CdTeO4 (Pmn21)

This crystal was modelled from CdSO4 (Pmn21) by replacing S by Te.

Method
VASP relaxed the cell in PBEsol, with PBE PAW potentials (O, Cd, Te), a 520 eV cutoff, Gaussian smearing of 0.02 eV. That geometry also served for the hybrid PBE0@PBE (GPAW). A copy was also relaxed with the machine-learned potential MACE-MPA-0.

Computing times, on virtual CPUs of a shared Intel Xeon server
Method | k-points | One run
PBEsol (VASP) | 4×6×6 | not given
r2SCAN (VASP) | 4×6×6 | not given
PBE0@PBE (GPAW) | 2×3×3 | 1.8 min on 4 CPUs
MACE-MPA-0 | n/a | under 1 s on 1 CPU
One run is the wall time to compute the 12-atom cell from scratch, at fixed geometry with those k-points, plus any analysis of its bands, orbitals and charges, which differs between methods.

Spin-orbit coupling is left out of the properties listed below, though the crystal holds Te.

Structure
The crystal is orthorhombic (Pmn21). Its primitive cell in extended XYZ format, in Å:
12
Lattice="6.4798 0 0 0 5.2219 0 0 0 5.2021" pbc="T T T"
O 5.072 4.157 3.006
O 4.647 1.064 0.405
O 1.832 1.064 0.405
O 1.408 4.157 3.006
O 0 1.499 3.338
O 3.24 3.723 0.737
O 0 3.516 0.431
O 3.24 1.706 3.032
Te 3.24 1.966 1.218
Te 0 3.256 3.819
Cd 3.24 4.927 4.064
Cd 0 0.295 1.463

Properties
Band gap (eV): PBEsol gives 1.13, PBE0@PBE gives 3.55
Formation energy (eV/atom): PBEsol gives −0.924, MACE-MPA-0 gives −1.066
Volume per atom (Å³): PBEsol gives 14.67, MACE-MPA-0 gives 15.40
Bulk modulus (GPa): PBEsol gives 46, MACE-MPA-0 gives 41
Harmonic-mean electron mass (m_e): PBEsol gives 0.246
Shear modulus (GPa): PBEsol gives 19, MACE-MPA-0 gives 16

In PBEsol the gap is direct; the valence edge is mainly O p; the conduction edge is mainly O p, O s and Cd s. In ABINIT, PBEsol gives a formation energy of −0.833 eV/atom.

Stability
At 0 K, PBEsol finds no imaginary vibration at the zone centre.